Relaxed structures: Hf5C2N3

In Hf5C2N3, every Hf atom was replaced by Ti or Zr. Each began in the structure of Hf5C2N3, and the atoms and the lattice relaxed within its symmetry.

Hf5C2N3 (R-3m), relaxed in PBE (VASP):
{"group": "R-3m", "cell": {"a": 3.243, "c": 39.631}, "sites": [["C", "6c", 0, 0, 0.4002], ["Hf", "3b", 0, 0, 0.5], ["Hf", "6c", 0, 0, 0.0998], ["Hf", "6c", 0, 0, 0.2991], ["N", "3a", 0, 0, 0], ["N", "6c", 0, 0, 0.1987]]}

Ti5C2N3 (R-3m), held on the lattice of Hf5C2N3, relaxed in PBE (VASP):
{"group": "R-3m", "cell": {"a": 3.243, "c": 39.632}, "sites": [["C", "6c", 0, 0, 0.4002], ["N", "3a", 0, 0, 0], ["N", "6c", 0, 0, 0.1984], ["Ti", "3b", 0, 0, 0.5], ["Ti", "6c", 0, 0, 0.0992], ["Ti", "6c", 0, 0, 0.2989]]}
